Relaxed structures: NbRuCo4

In NbRuCo4, one Nb atom in 4 was replaced by Zr or Ta. All runs used one cell of 24 atoms, in which the atoms and the lattice relaxed.

Zr substituting for Nb in NbRuCo4 (F-43m), 1 in 4, spin-polarized, relaxed in PBEsol:
{"group": "P-43m", "cell": {"a": 6.616}, "sites": [["Co", "4e", 0.3754, 0.3754, 0.3754], ["Co", "12i", 0.1261, 0.1261, 0.3789], ["Nb", "3c", 0, 0.5, 0.5], ["Ru", "4e", 0.2537, 0.2537, 0.7463], ["Zr", "1a", 0, 0, 0]]}

Ta substituting for Nb in NbRuCo4 (F-43m), 1 in 4, spin-polarized, relaxed in PBEsol:
{"group": "P-43m", "cell": {"a": 6.589}, "sites": [["Co", "4e", 0.3755, 0.3755, 0.3755], ["Co", "12i", 0.1243, 0.1243, 0.3753], ["Nb", "3c", 0, 0.5, 0.5], ["Ru", "4e", 0.2498, 0.2498, 0.7502], ["Ta", "1a", 0, 0, 0]]}
